Relaxed structures: HfZrTi2Si4

Biaxial strain was applied to HfZrTi2Si4 in the (001) plane. Positive strain is tensile. Indices refer to the conventional cell of the ordered crystal (Pm). The atoms and the rest of the lattice relaxed, so that the only stress is the imposed one.

HfZrTi2Si4 (Pm), -1% biaxial strain in the (001) plane, relaxed in PBE (Quantum ESPRESSO):
{"group": "Pm", "cell": {"a": 5.111, "b": 3.681, "c": 6.843, "beta": 91.03}, "sites": [["Hf", "1b", 0.129, 0.5, 0.1794], ["Si", "1a", 0.1511, 0, 0.4639], ["Si", "1a", 0.3618, 0, 0.9513], ["Si", "1b", 0.6378, 0.5, 0.0502], ["Si", "1b", 0.8493, 0.5, 0.5348], ["Ti", "1a", 0.6261, 0, 0.3221], ["Ti", "1b", 0.3739, 0.5, 0.6773], ["Zr", "1a", 0.871, 0, 0.8209]]}

HfZrTi2Si4 (Pm), -0.5% biaxial strain in the (001) plane, relaxed in PBE (Quantum ESPRESSO):
{"group": "Pm", "cell": {"a": 5.137, "b": 3.7, "c": 6.812, "beta": 91.05}, "sites": [["Hf", "1b", 0.1291, 0.5, 0.1787], ["Si", "1a", 0.1506, 0, 0.4637], ["Si", "1a", 0.3623, 0, 0.9511], ["Si", "1b", 0.6374, 0.5, 0.0505], ["Si", "1b", 0.8497, 0.5, 0.5349], ["Ti", "1a", 0.626, 0, 0.3228], ["Ti", "1b", 0.3739, 0.5, 0.6766], ["Zr", "1a", 0.8709, 0, 0.8217]]}

HfZrTi2Si4 (Pm), +0.5% biaxial strain in the (001) plane, relaxed in PBE (Quantum ESPRESSO):
{"group": "Pm", "cell": {"a": 5.189, "b": 3.737, "c": 6.754, "beta": 91.09}, "sites": [["Hf", "1b", 0.1294, 0.5, 0.1773], ["Si", "1a", 0.1498, 0, 0.4634], ["Si", "1a", 0.3631, 0, 0.9507], ["Si", "1b", 0.6367, 0.5, 0.051], ["Si", "1b", 0.8505, 0.5, 0.5351], ["Ti", "1a", 0.6259, 0, 0.324], ["Ti", "1b", 0.3739, 0.5, 0.6755], ["Zr", "1a", 0.8707, 0, 0.8231]]}

HfZrTi2Si4 (Pm), +1% biaxial strain in the (001) plane, relaxed in PBE (Quantum ESPRESSO):
{"group": "Pm", "cell": {"a": 5.215, "b": 3.755, "c": 6.726, "beta": 91.11}, "sites": [["Hf", "1b", 0.1297, 0.5, 0.1766], ["Si", "1a", 0.1494, 0, 0.4633], ["Si", "1a", 0.3634, 0, 0.9505], ["Si", "1b", 0.6364, 0.5, 0.0512], ["Si", "1b", 0.8508, 0.5, 0.5352], ["Ti", "1a", 0.6259, 0, 0.3246], ["Ti", "1b", 0.3739, 0.5, 0.6749], ["Zr", "1a", 0.8705, 0, 0.8237]]}

HfZrTi2Si4 (Pm), +1% biaxial strain in the (001) plane, other dimensions held, relaxed in PBE (Quantum ESPRESSO):
{"group": "Pm", "cell": {"a": 5.215, "b": 3.755, "c": 6.783, "beta": 91.08}, "sites": [["Hf", "1b", 0.1294, 0.5, 0.1773], ["Si", "1a", 0.1498, 0, 0.4633], ["Si", "1a", 0.3631, 0, 0.9508], ["Si", "1b", 0.6367, 0.5, 0.051], ["Si", "1b", 0.8504, 0.5, 0.5352], ["Ti", "1a", 0.6261, 0, 0.3239], ["Ti", "1b", 0.3737, 0.5, 0.6755], ["Zr", "1a", 0.8707, 0, 0.8231]]}
